Nd3GdAl4O12 (Pm)

The starting structure is Materials Project mp-1220286.

Method
VASP relaxed the atoms and the lattice in PBE+U, with PBE PAW potentials (O, Al, Nd_3, Gd), a 520 eV cutoff, Gaussian smearing of 0.05 eV, U = 6 eV on Gd f and 4×3×4 k-points along the computed cell's own vectors. The spins are collinear and spin–orbit coupling is left out, so no moment has an orbital part. An atom's moment is the part within a sphere round it, so the atoms' moments needn't add up to the cell's.

Computing times, on virtual CPUs of a shared Intel Xeon server
Method | k-points | Work | Runs | Total CPU time
PBE+U (VASP) | 4×3×4 | 1 cell of 20 atoms, relaxed | 2 | 31 min
A total includes any relaxation, mostly from another method's geometry, and further runs for band edges, spin states, other properties or references, whose cells and meshes can differ.

The 4f electrons of Nd are frozen in the core, as in Nd³⁺, so no computed moment includes theirs. By Hund's rules the free ion has 3.27 μB, from spin and orbit together, and a crystal's field can lower that. The PBE+U formation energy is against the pure elements, each relaxed by the same method. It includes the fitted corrections of Wang et al. (2021) that the Materials Project uses: −0.687 eV for each O. In a test on known compounds, such values lay typically 0.05 eV per atom from measured enthalpies, and over 0.18 in one case of ten. It doesn't show whether the crystal is stable against other compounds.

Structure
The crystal is monoclinic (Pm). Its 20-atom cell in fractional coordinates:
a, b, c = 5.356, 7.569, 5.355 Å; α, β, γ = 90°, 90.13°, 90°
O 0.7739 0.2154 0.7728
O 0.2754 0.7834 0.7253
O 0.2229 0.7106 0.2235
O 0.7276 0.2849 0.2718
O 0.2229 0.2894 0.2235
O 0.7276 0.7151 0.2718
O 0.7739 0.7846 0.7728
O 0.2754 0.2166 0.7253
O 0.9947 0 0.4363
O 0.4893 0 0.0647
O 0.0068 0.5 0.5731
O 0.5163 0.5 0.9358
Al 0.0004 0.2513 0.5005
Al 0.4993 0.7487 0.9995
Al 0.0004 0.7487 0.5005
Al 0.4993 0.2513 0.9995
Nd 0.5256 0 0.5076
Nd 0.0241 0 0.9939
Nd 0.4754 0.5 0.4941
Gd 0.9687 0.5 0.0076

Spin moments in μB, without the 4f electrons of Nd, in the same order of atoms:
PBE+U: 0.00 0.00 −0.01 −0.01 −0.01 −0.01 0.00 0.00 0.00 0.00 −0.01 −0.01 0.00 0.00 0.00 0.00 0.00 0.00 0.00 6.84

Results
Property | Method and value
Net spin moment of the 20-atom cell, without the 4f electrons of Nd | PBE+U gives 7.00 μB
Formation energy | PBE+U gives −3.678 eV/atom
Volume | PBE+U gives 10.85 Å³ per atom

In PBE+U the state given has parallel spins, and a gap at the computed k-points. Its spins started with sizes of 7 μB on Gd. The crystal was relaxed from a start with parallel spins. No other order was tried, so the true one is left open. The relaxation kept the symmetry of the atoms and their starting spins. Any distortions of under 0.02 Å were then averaged out.